Cubic Pt3As2Se2 from first principles

Pt3As2Se2 was derived from Pt3Bi2Se2 (I213) by replacing Bi by As.

Method
GPAW relaxed the cell in PBE, with GPAW's PBE PAW data sets, plane waves to 550 eV, Gaussian smearing of 0.1 eV. A copy was also relaxed with the machine-learned potential MACE-MPA-0.

Computing times, on virtual CPUs of a shared server
Method | k-points | One run
PBE (GPAW) | 5×5×5 | 2.2 min on 2 CPUs
MACE-MPA-0 | n/a | under 1 s on 1 CPU
One run is the wall time to compute the 14-atom cell from scratch, at fixed geometry with those k-points, plus any analysis of its bands, orbitals and charges, which differs between methods.

A machine-learned potential finds that this structure, once disturbed, distorts and gains at least 48 meV per atom. The density of states is a broadened average over interpolated bands, and can be 20% or more from the value at the Fermi level itself.

Properties
Property | Method and value
Formation energy (eV/atom) | PBE gives −0.148, MACE-MPA-0 gives −0.157
Volume per atom (Å³) | PBE gives 19.69, MACE-MPA-0 gives 19.26
Density of states within 0.4 eV of E_F (states/eV per atom) | PBE gives 0.37

It has no band gap in PBE, and the states at the Fermi level are mainly Pt d and As p.

Stability
At 0 K, MACE-MPA-0 finds it unstable, with imaginary vibration at the zone centre (down to 26i cm⁻¹).

Structure
The crystal is cubic (I213). Its primitive cell in POSCAR format:
Pt3As2Se2
1.0
0 4.0998 -5.798
0 4.0998 5.798
5.798 -4.0998 0
Se Pt As
4 6 4
Direct
0.5878 0.5 0
0 0.5878 0.5
0.5 0 0.5878
0.9122 0.9122 0.9122
0.5696 0.75 0.3196
0.25 0.1804 0.9304
0.3196 0.5696 0.75
0.9304 0.25 0.1804
0.75 0.3196 0.5696
0.1804 0.9304 0.25
0.0344 0.5 0
0 0.0344 0.5
0.5 0 0.0344
0.4656 0.4656 0.4656